Relaxed structures: Cd3SeS2

Films of Cd3SeS2 with (100) faces were cut to different thicknesses. Each has the bulk's composition, and bare surfaces. Indices refer to the conventional cell of the ordered crystal (Imm2). On the cubic axes of the simpler crystal in which S and Se aren't told apart, (100) is of the type {110}. The in-plane lattice was held at the bulk's, and all atoms relaxed.

The (100) surface of Cd3SeS2 (Imm2), 4.2 Å film, relaxed in r2SCAN:
12
Lattice="5.9576 0 0 0 12.6529 0 0 0 15.0884" pbc="T T F"
Se 4.244 0 6.129
S 4.245 4.247 6.401
S 4.245 8.406 6.401
Cd 3.193 2.134 7.158
Cd 3.193 10.519 7.158
Cd 3.223 6.326 7.288
Cd 0.244 0 7.801
Cd 0.214 4.192 7.931
Cd 0.214 8.46 7.931
S 1.266 2.079 8.687
S 1.266 10.574 8.687
Se 1.265 6.326 8.959

The (100) surface of Cd3SeS2 (Imm2), 4.2 Å film, relaxed in PBEsol:
12
Lattice="5.9039 0 0 0 12.5388 0 0 0 15.0884" pbc="T T F"
Se 4.209 0 6.134
S 4.209 4.207 6.392
S 4.209 8.332 6.392
Cd 3.16 2.117 7.165
Cd 3.16 10.422 7.165
Cd 3.194 6.269 7.284
Cd 0.242 0 7.804
Cd 0.208 4.153 7.923
Cd 0.208 8.386 7.923
S 1.257 2.062 8.696
S 1.257 10.477 8.696
Se 1.257 6.269 8.954

The (100) surface of Cd3SeS2 (Imm2), 6.3 Å film, relaxed in r2SCAN:
18
Lattice="5.9576 0 0 0 12.6529 0 0 0 17.1767" pbc="T T F"
Se 4.455 0 6.261
S 4.433 4.194 6.389
S 4.433 8.459 6.389
Cd 3.293 6.326 6.849
Cd 3.158 2.14 6.879
Cd 3.158 10.513 6.879
Cd 5.758 0 8.588
S 1.312 2.095 8.588
Cd 5.729 4.155 8.588
Se 1.324 6.326 8.588
Cd 5.729 8.498 8.588
S 1.312 10.558 8.588
Cd 3.158 2.14 10.298
Cd 3.293 6.326 10.328
Cd 3.158 10.513 10.298
S 4.433 4.194 10.788
S 4.433 8.459 10.788
Se 4.455 0 10.915

The (100) surface of Cd3SeS2 (Imm2), 6.3 Å film, relaxed in PBEsol:
18
Lattice="5.9039 0 0 0 12.5388 0 0 0 17.1767" pbc="T T F"
Se 4.421 0 6.269
S 4.4 4.156 6.394
S 4.4 8.382 6.394
Cd 3.136 2.121 6.912
Cd 3.269 6.269 6.88
Cd 3.136 10.417 6.912
Cd 5.695 0 8.588
S 1.289 2.077 8.588
Cd 5.662 4.116 8.588
Se 1.301 6.269 8.588
Cd 5.662 8.423 8.588
S 1.289 10.462 8.588
Cd 3.136 2.121 10.264
Cd 3.269 6.269 10.296
Cd 3.136 10.417 10.264
S 4.4 4.156 10.783
S 4.4 8.382 10.783
Se 4.421 0 10.908

The (100) surface of Cd3SeS2 (Imm2), 8.4 Å film, relaxed in r2SCAN:
24
Lattice="5.9576 0 0 0 12.6529 0 0 0 19.265" pbc="T T F"
Se 4.428 0 6.175
S 4.417 4.203 6.354
S 4.417 8.45 6.354
Cd 3.226 2.134 7.002
Cd 3.326 6.326 6.981
Cd 3.226 10.519 7.002
Cd 5.906 0 8.344
Cd 5.816 4.159 8.432
Cd 5.816 8.494 8.432
S 1.368 2.109 8.664
Se 1.372 6.326 8.699
S 1.368 10.544 8.664
Se 4.351 0 10.566
S 4.347 4.218 10.601
S 4.347 8.435 10.601
Cd 2.837 2.167 10.833
Cd 2.837 10.486 10.833
Cd 2.927 6.326 10.921
Cd 0.347 0 12.284
Cd 0.248 4.193 12.263
Cd 0.248 8.46 12.263
S 1.438 2.123 12.911
S 1.438 10.53 12.911
Se 1.449 6.326 13.09

The (100) surface of Cd3SeS2 (Imm2), 8.4 Å film, relaxed in PBEsol:
24
Lattice="5.9039 0 0 0 12.5388 0 0 0 19.265" pbc="T T F"
Se 4.39 0 6.194
S 4.381 4.165 6.368
S 4.381 8.374 6.368
Cd 3.204 2.116 7.042
Cd 3.302 6.269 7.017
Cd 3.204 10.423 7.042
Cd 5.849 0 8.354
Cd 5.757 4.12 8.44
Cd 5.757 8.419 8.44
S 1.351 2.09 8.678
Se 1.355 6.269 8.711
S 1.351 10.449 8.678
Se 4.307 0 10.554
S 4.303 4.18 10.587
S 4.303 8.359 10.587
Cd 2.805 2.149 10.825
Cd 2.805 10.389 10.825
Cd 2.897 6.269 10.911
Cd 0.351 0 12.248
Cd 0.252 4.154 12.223
Cd 0.252 8.385 12.223
S 1.429 2.105 12.897
S 1.429 10.434 12.897
Se 1.438 6.269 13.071

The (100) surface of Cd3SeS2 (Imm2), 10.4 Å film, relaxed in r2SCAN:
30
Lattice="5.9576 0 0 0 12.6529 0 0 0 21.3534" pbc="T T F"
Se 4.479 0 6.199
S 4.481 4.191 6.368
S 4.481 8.462 6.368
Cd 3.246 2.136 6.947
Cd 3.377 6.326 6.885
Cd 3.246 10.517 6.947
Cd 5.881 0 8.432
Cd 5.809 4.157 8.514
Cd 5.809 8.496 8.514
S 1.372 2.105 8.593
Se 1.382 6.326 8.561
S 1.372 10.548 8.593
Se 4.403 0 10.677
Cd 2.84 2.156 10.677
S 4.394 4.194 10.677
Cd 2.976 6.326 10.677
S 4.394 8.459 10.677
Cd 2.84 10.497 10.677
S 1.372 2.105 12.76
Cd 5.809 4.157 12.839
Se 1.382 6.326 12.792
Cd 5.809 8.496 12.839
S 1.372 10.548 12.76
Cd 5.881 0 12.921
Cd 3.246 2.136 14.407
Cd 3.246 10.517 14.407
Cd 3.377 6.326 14.468
S 4.481 4.191 14.985
S 4.481 8.462 14.985
Se 4.479 0 15.154

The (100) surface of Cd3SeS2 (Imm2), 10.4 Å film, relaxed in PBEsol:
30
Lattice="5.9039 0 0 0 12.5388 0 0 0 21.3534" pbc="T T F"
Se 4.442 0 6.227
S 4.447 4.153 6.393
S 4.447 8.386 6.393
Cd 3.353 6.269 6.935
Cd 3.223 2.118 6.998
Cd 3.223 10.421 6.998
Cd 5.824 0 8.449
Cd 5.749 4.117 8.532
Cd 5.749 8.421 8.532
S 1.354 2.086 8.615
Se 1.364 6.269 8.583
S 1.354 10.453 8.615
Se 4.364 0 10.677
Cd 2.813 2.137 10.677
S 4.354 4.156 10.677
Cd 2.95 6.269 10.677
S 4.354 8.383 10.677
Cd 2.813 10.402 10.677
S 1.354 2.086 12.738
S 1.354 10.453 12.738
Cd 5.749 4.117 12.821
Se 1.364 6.269 12.77
Cd 5.749 8.421 12.821
Cd 5.824 0 12.904
Cd 3.223 2.118 14.355
Cd 3.353 6.269 14.419
Cd 3.223 10.421 14.355
S 4.447 4.153 14.961
S 4.447 8.386 14.961
Se 4.442 0 15.127
